Li2NF (P-6m2)

The starting structure is that of LiO (P6_3/mmc), with O replaced by equal parts of N and F in one ordered arrangement.

Method
PBEsol: plane-wave DFT (VASP), gave the structure
SevenNet-l3i5: machine-learned potential, relaxed for itself

Computing times, on virtual CPUs of a shared server
Method | k-points | One run
PBEsol (VASP) | 15×15×5 | 78 s on 1 CPU
r2SCAN+D3(BJ) (VASP) | 15×15×5 | 6.8 min on 1 CPU
SevenNet-l3i5 | n/a | under 1 s on 1 CPU
One run is the wall time to compute the 8-atom cell from scratch, at fixed geometry with those k-points, plus any analysis of its bands, orbitals and charges, which differs between methods.

A machine-learned potential finds that this structure, once disturbed, distorts and gains at least 80 meV per atom. The density of states is a broadened average over interpolated bands, and can be 20% or more from the value at the Fermi level itself.

Structure
The crystal is hexagonal (P-6m2). Its primitive cell in extended XYZ format, in Å:
8
Lattice="3.0163 0 0 -1.5082 2.6122 0 0 0 8.9166" pbc="T T T"
Li 1.508 0.871 6.526
Li 1.508 0.871 2.391
Li 0 0 0
Li 0 1.741 4.458
N 0 0 3.818
N 0 0 5.099
F 0 1.741 7.661
F 0 1.741 1.255

Properties
Method | Formation energy (eV/atom) | Volume per atom (Å³) | Density of states at E_F (states/eV per atom)
PBEsol | −1.616 | 8.78 | 0.11
SevenNet-l3i5 | −1.553 | 9.55 | n/a

It has no band gap in PBEsol, and the states at the Fermi level are mainly N p.

Stability
At 0 K, SevenNet-l3i5 finds it unstable, with imaginary vibration at the zone centre (down to 119i cm⁻¹).